Relaxed structures: As2Se3

In As2Se3, one As atom in 12 (6-fold site) was replaced by B or Ru. All runs used one cell of 30 atoms, in which the atoms and the lattice relaxed.

B substituting for As (6-fold site) in As2Se3 (C2/m), 1 in 12, relaxed in r2SCAN+rVV10 (our DFT code):
30
Lattice="6.8162 5.5759 0.0039 -6.8162 5.5759 -0.0039 -0.8216 0 9.5353" pbc="T T T"
Se -1.813 3.873 0.258
Se 4.974 5.576 0.265
Se -1.813 7.278 0.258
As -4.183 3.624 1.322
As 2.71 5.576 1.309
As -4.183 7.527 1.322
Se 0.237 1.861 2.746
Se 0.193 5.576 2.721
Se 0.237 9.29 2.746
Se 3.441 3.77 3.119
Se 3.441 7.382 3.119
Se -3.362 5.576 3.226
As 1.205 3.721 4.108
As 1.205 7.43 4.108
As -5.564 5.576 4.168
As -2.051 3.749 5.358
As -2.051 7.403 5.358
As 4.855 5.576 5.468
Se -4.283 3.688 6.222
Se -4.283 7.464 6.222
Se 2.548 5.576 6.378
Se -1.071 5.576 6.704
Se -1.029 1.863 6.784
Se -1.029 9.289 6.784
As 3.205 3.678 8.083
As 3.205 7.474 8.083
Se -5.457 5.576 9.113
Se 0.949 3.682 9.163
Se 0.949 7.47 9.163
B -3.505 5.576 9.351

B substituting for As (6-fold site) in As2Se3 (C2/m), 1 in 12, relaxed in rVV10 (our DFT code):
30
Lattice="6.782 5.7251 -0.0971 -6.782 5.7251 0.0971 -0.9588 0 9.6989" pbc="T T T"
Se 4.996 5.725 0.207
Se -1.758 4.006 0.283
Se -1.758 7.444 0.283
As 2.659 5.725 1.303
As -4.208 3.72 1.392
As -4.208 7.73 1.392
Se 0.148 1.915 2.718
Se 0.148 9.535 2.718
Se 0.119 5.725 2.753
Se 3.427 3.856 3.146
Se 3.427 7.594 3.146
Se -3.36 5.725 3.352
As 1.138 3.803 4.169
As 1.138 7.647 4.169
As -5.635 5.725 4.288
As -2.108 3.859 5.491
As 4.769 5.725 5.486
As -2.108 7.591 5.491
Se -4.403 3.807 6.374
Se 2.398 5.725 6.402
Se -4.403 7.644 6.374
Se -1.106 5.725 6.874
Se -1.079 1.912 6.955
Se -1.079 9.538 6.955
As 3.078 3.772 8.174
As 3.078 7.679 8.174
Se 0.753 3.79 9.284
Se -5.584 5.725 9.299
Se 0.753 7.66 9.284
B -3.612 5.725 9.552

Ru substituting for As (6-fold site) in As2Se3 (C2/m), 1 in 12, spin-polarized, relaxed in r2SCAN+rVV10 (VASP) (doubtful):
30
Lattice="6.7724 5.5841 -0.0304 -6.7724 5.5841 0.0304 -0.8636 0 9.4196" pbc="T T T"
Se -1.854 3.823 0.21
Se -1.854 7.345 0.21
Se 5.01 5.584 0.349
As -4.126 3.745 1.3
As 2.67 5.584 1.271
As -4.126 7.423 1.3
Se 0.151 1.851 2.699
Se 0.163 5.584 2.698
Se 0.151 9.317 2.699
Se 3.409 3.719 3.244
Se -3.366 5.584 3.202
Se 3.409 7.449 3.244
As 1.13 3.721 4.071
As -5.614 5.584 4.1
As 1.13 7.447 4.071
As 4.645 5.584 5.24
As -1.966 3.667 5.297
As -1.966 7.501 5.297
Se 2.448 5.584 6.267
Se -4.153 3.811 6.395
Se -4.153 7.358 6.395
Se -1.06 1.832 6.716
Se -1.06 9.336 6.716
Se -1.247 5.584 6.815
Ru -3.459 5.584 8.002
As 3.297 3.73 8.097
As 3.297 7.438 8.097
Se 0.926 3.724 9.087
Se -5.716 5.584 9.118
Se 0.926 7.444 9.087

Ru substituting for As (6-fold site) in As2Se3 (C2/m), 1 in 12, spin-polarized, relaxed in rVV10 (our DFT code):
30
Lattice="6.7123 5.7453 -0.1472 -6.7123 5.7453 0.1472 -1.0174 0 9.6098" pbc="T T T"
Se -1.798 3.943 0.255
Se 5.019 5.745 0.28
Se -1.798 7.547 0.255
As 2.607 5.745 1.232
As -4.124 3.85 1.388
As -4.124 7.641 1.388
Se 0.048 1.901 2.71
Se 0.056 5.745 2.675
Se 0.048 9.589 2.71
Se 3.363 3.821 3.267
Se -3.346 5.745 3.342
Se 3.363 7.669 3.267
As 1.016 3.836 4.1
As 1.016 7.655 4.1
As -5.642 5.745 4.272
As 4.529 5.745 5.279
As -2.013 3.78 5.459
As -2.013 7.711 5.459
Se 2.268 5.745 6.312
Se -4.26 3.937 6.564
Se -4.26 7.554 6.564
Se -1.107 1.885 6.915
Se -1.107 9.606 6.915
Se -1.296 5.745 7.022
As 3.145 3.841 8.196
Ru -3.56 5.745 8.22
As 3.145 7.65 8.196
Se 0.708 3.838 9.228
Se 0.708 7.653 9.228
Se -5.849 5.745 9.35
